Tetragonal Pb2MnCdO4 from first principles

This crystal was derived from Pb2MnHgO4 (P4/mmm; itself made from HgBa2CuO4 by substitution) by replacing Hg by Cd.

How was it computed?
VASP relaxed the cell in PBE, with PBE PAW potentials (O, Mn_pv, Cd, Pb_d), a 520 eV cutoff, Gaussian smearing of 0.1 eV. A copy was also relaxed with the machine-learned potential PET-OMat-S.

Computing times, on virtual CPUs of a shared server
Method | k-points | Work | Runs | Total CPU time
PBE (VASP) | 6×6×3 | 4 cells of 16 atoms, relaxed | 43 | 11 h
LAK (VASP) | 6×6×3 | 2 cells of 16 atoms, fixed geometry | 24 | 2.6 h
PET-OMat-S | n/a | 4 cells of 16 atoms, relaxed, some with phonons | 93 | 0.5 min
This crystal was computed as one of a series. A total includes any relaxation, mostly from another method's geometry, and further runs for band edges, spin states, other properties or references, whose cells and meshes can differ.

A machine-learned potential finds that this structure, once disturbed, distorts and gains at least 71 meV per atom. PBE often misses the gap of magnetic compounds like this one. The formation energy's elemental references include antiferromagnetic fcc Mn. The density of states is a broadened average over interpolated bands, and can be 20% or more from the value at the Fermi level itself. Bulk Pb2MnCdO4 was computed with one antiparallel order, which can lower its symmetry. At its relaxed geometry under PBE, the parallel order ends about 60 meV per magnetic atom higher, and no other order was tried.

What does the calculation predict?
Property | PBE | PET-OMat-S
Formation energy (eV/atom) | −1.072 | n/a
Volume per atom (Å³) | 16.51 | 17.05
Density of states within 0.4 eV of E_F (states/eV per atom) | 0.12 | n/a

It has no band gap in PBE.

What is known of its stability?
At 0 K, PET-OMat-S finds it unstable, with imaginary vibration at the zone centre (down to 154i cm⁻¹).

Where are the atoms?
The crystal is tetragonal (P4/mmm). Its 16-atom cell in POSCAR format:
Pb2MnCdO4
1.0
-3.789 -3.789 0
-3.789 3.789 0
0 0 -9.1994
O Mn Cd Pb
8 2 2 4
Direct
0 0 0.2887
0 0 0.7113
0.75 0.25 0.5
0.75 0.75 0.5
0.5 0.5 0.2887
0.5 0.5 0.7113
0.25 0.75 0.5
0.25 0.25 0.5
0 0 0.5
0.5 0.5 0.5
0 0 0
0.5 0.5 0
0.5 0 0.2897
0.5 0 0.7103
0 0.5 0.2897
0 0.5 0.7103